Orthorhombic Nb2Pd4InGa from first principles

The starting structure is that of HfPd2In (P4/mmm), with half of the In replaced by Ga and Hf replaced by Nb in one ordered arrangement.

How was it computed?
The geometry is from r2SCAN (our DFT code, 500 eV cutoff) under symmetry constraints. Values from the hybrid HSE06 (our DFT code), the machine-learned potential SevenNet-l3i5 and GAM (VASP) follow a separate relaxation.

Computing times, on virtual CPUs of a shared AMD EPYC server
Method | k-points | One run
r2SCAN (our DFT code) | 13×7×5 | 83 s on 1 CPU
r2SCAN (VASP) | 13×7×5 | not given
GAM (VASP) | 13×7×5 | not given
r2SCAN+SOC (our DFT code) | 13×7×5 | 2.7 min on 2 CPUs
HSE06 (our DFT code) | 11×6×4 | 3 min on 6 CPUs
SevenNet-l3i5 | n/a | under 1 s on 1 CPU
One run is the wall time to compute the 8-atom cell from scratch, at fixed geometry with those k-points, plus any analysis of its bands, orbitals and charges, which differs between methods.

HSE06 tends to make a metal's bands too wide and its moments too large, so a GGA is often nearer to measurement. GAM is a nonseparable gradient functional of the Minnesota family, made for molecules, including those with transition metals. The density of states is a broadened average over interpolated bands, and can be 20% or more from the value at the Fermi level itself. The k-mesh alone can make changes of about 3% in the density of states, so its trend here is hardly resolved.

Where are the atoms?
The crystal is orthorhombic (Pmmm). Its primitive cell in extended XYZ format, in Å:
8
Lattice="0 2.9015 0 0 0 5.8535 7.5485 0 0" pbc="T T T"
Ga 3.774 0 0
Nb 0 0 0
Nb 0 0 2.927
Pd 5.584 1.451 1.412
Pd 1.965 1.451 1.412
Pd 5.584 1.451 4.441
Pd 1.965 1.451 4.441
In 3.774 0 2.927

What does the calculation predict?
Formation energy (eV/atom): r2SCAN gives −0.411, HSE06 gives −0.510, SevenNet-l3i5 gives −0.343, GAM gives −0.386
Volume per atom (Å³): r2SCAN gives 16.03, HSE06 gives 15.96, SevenNet-l3i5 gives 16.66, GAM gives 16.66
Bulk modulus (GPa): SevenNet-l3i5 gives 157
Density of states at E_F (states/eV per atom): r2SCAN gives 0.61, HSE06 gives 0.51, GAM gives 0.73

It has no band gap in r2SCAN, and the states at the Fermi level are mainly Nb d and Pd d. It has none in HSE06 either.

What is known of its stability?
At 0 K, SevenNet-l3i5 finds it unstable, with imaginary vibration at the zone centre (down to 80i cm⁻¹).